TaNbMo2P4 (Amm2)

The starting structure is that of MoP (P-6m2), with 1/4 of the Mo replaced by Nb and 1/4 of the Mo replaced by Ta in one ordered arrangement.

How was it computed?
Structure relaxed by r2SCAN in the program VASP. Relaxed separately: the machine-learned potential MACE-MPA-0.

Computing times, on virtual CPUs of a shared server
Method | k-points | One run
r2SCAN (VASP) | 12×7×7 | not given
r2SCAN (GPAW) | 12×7×7 | 4.6 min on 8 CPUs
rSCAN (Quantum ESPRESSO) | 12×7×7 | not given
MACE-MPA-0 | n/a | under 1 s on 1 CPU
One run is the wall time to compute the 8-atom cell from scratch, at fixed geometry with those k-points, plus any analysis of its bands, orbitals and charges, which differs between methods.

The density of states is a broadened average over interpolated bands, and can be 20% or more from the value at the Fermi level itself. The formation energy's elemental references include orthorhombic P.

Where are the atoms?
Orthorhombic, Amm2 (No. 38), with a = 3.276 Å, b = 6.492 Å, c = 11.391 Å
P 4d (0, 0.247, 0.3331), 4e (1/2, 0.242, 0.0837)
Nb 2b (1/2, 0, 0.7501)
Mo 2a (0, 0, 0.9980), 2b (1/2, 0, 0.2523)
Ta 2a (0, 0, 0.4993)

What does the calculation predict?
Property | r2SCAN | MACE-MPA-0
Formation energy (eV/atom) | −0.850 | −0.777
Volume per atom (Å³) | 15.14 | 14.82
Bulk modulus (GPa) | n/a | 220
Density of states at E_F (states/eV per atom) | 0.45 | n/a

It has no band gap in r2SCAN, and the states at the Fermi level are mainly Mo d and Nb d.

What is known of its stability?
At 0 K, MACE-MPA-0 finds no imaginary vibration in a supercell of 16 atoms.